Relaxed structures: Hf2S

In Hf2S, every Hf atom was replaced by Ti, Zr or Sn. Each began in the structure of Hf2S, and the atoms and the lattice relaxed within its symmetry.

Hf2S (P63/mmc), relaxed in HSE12 (our DFT code):
{"group": "P6_3/mmc", "cell": {"a": 3.378, "c": 11.752}, "sites": [["Hf", "4f", "1/3", "2/3", 0.1006], ["S", "2b", 0, 0, 0.25]]}

Ti2S (P63/mmc), relaxed in HSE12 (our DFT code):
{"group": "P6_3/mmc", "cell": {"a": 3.168, "c": 10.779}, "sites": [["S", "2b", 0, 0, 0.25], ["Ti", "4f", "1/3", "2/3", 0.0987]]}

Zr2S (P63/mmc), relaxed in HSE12 (our DFT code):
{"group": "P6_3/mmc", "cell": {"a": 3.424, "c": 11.872}, "sites": [["S", "2b", 0, 0, 0.25], ["Zr", "4f", "1/3", "2/3", 0.1027]]}

Sn2S (P63/mmc), unstable to distortion according to a learned potential, relaxed in LDA (GPAW):
{"group": "P6_3/mmc", "cell": {"a": 3.473, "c": 13.146}, "sites": [["S", "2b", 0, 0, 0.25], ["Sn", "4f", "1/3", "2/3", 0.1034]]}

Sn2S (P63/mmc), unstable to distortion according to a learned potential, relaxed in mBEEF (VASP):
{"group": "P6_3/mmc", "cell": {"a": 3.526, "c": 13.323}, "sites": [["S", "2b", 0, 0, 0.25], ["Sn", "4f", "1/3", "2/3", 0.1031]]}

Sn2S (P63/mmc), unstable to distortion according to a learned potential, relaxed in HSE12 (our DFT code):
{"group": "P6_3/mmc", "cell": {"a": 3.511, "c": 13.54}, "sites": [["S", "2b", 0, 0, 0.25], ["Sn", "4f", "1/3", "2/3", 0.1062]]}

Ti2S (P63/mmc), held on the lattice of Hf2S, relaxed in HSE12 (our DFT code):
{"group": "P6_3/mmc", "cell": {"a": 3.378, "c": 11.753}, "sites": [["S", "2b", 0, 0, 0.25], ["Ti", "4f", "1/3", "2/3", 0.0991]]}
